Pt3S2Se2Te2 (P3m1)

The starting structure is that of PtSe2 (P-3m1), with 1/3 of the Se replaced by Te and 1/3 of the Se replaced by S in one ordered arrangement.

How was it computed?
We optimised the atoms and lattice with plane-wave r2SCAN+rVV10 in VASP, keeping the symmetry. We then ran LDA (Quantum ESPRESSO) on the result. For comparison we relaxed it with rev-vdW-DF2 (VASP).

Computing times, on virtual CPUs of a shared Intel Xeon server
Method | k-points | One run
r2SCAN+rVV10 (VASP) | 9×9×2 | not given
rev-vdW-DF2 (VASP) | 9×9×2 | not given
LDA (Quantum ESPRESSO) | 9×9×2 | 4.4 min on 2 CPUs
LAK (VASP) | 9×9×2 | not given
One run is the wall time to compute the 9-atom cell from scratch, at fixed geometry with those k-points, plus any analysis of its bands, orbitals and charges, which differs between methods.

The formation energy's elemental references include the S8 molecule. The density of states is a broadened average over interpolated bands, and can be 20% or more from the value at the Fermi level itself. A review of the runs doubts the density of states from rev-vdW-DF2 (VASP), r2SCAN+rVV10 (VASP) and LAK (VASP), as the k-mesh, or the interpolation on it, may be too coarse.

Where are the atoms?
data_Pt3S2Se2Te2
_symmetry_space_group_name_H-M 'P3m1'
_symmetry_Int_Tables_number 156
_cell_length_a 3.783
_cell_length_b 3.783
_cell_length_c 15.677
_cell_angle_alpha 90
_cell_angle_beta 90
_cell_angle_gamma 120
loop_
_atom_site_label
_atom_site_fract_x
_atom_site_fract_y
_atom_site_fract_z
S1 0 0 0.5738
S2 0.6667 0.3333 0.4306
Se1 0.6667 0.3333 0.0888
Se2 0.6667 0.3333 0.7262
Te1 0 0 0.2636
Te2 0 0 0.911
Pt1 0.3333 0.6667 0.0044
Pt2 0.3333 0.6667 0.3551
Pt3 0.3333 0.6667 0.6465

What does the calculation predict?
Property | Method and value
Formation energy (eV/atom) | r2SCAN+rVV10 gives −0.402, rev-vdW-DF2 gives −0.355
Volume per atom (Å³) | r2SCAN+rVV10 gives 21.59, rev-vdW-DF2 gives 21.05
Density of states at E_F (states/eV per atom) | r2SCAN+rVV10 gives 0.21, rev-vdW-DF2 gives 0.32, LDA gives 0.27

It has no band gap in r2SCAN+rVV10.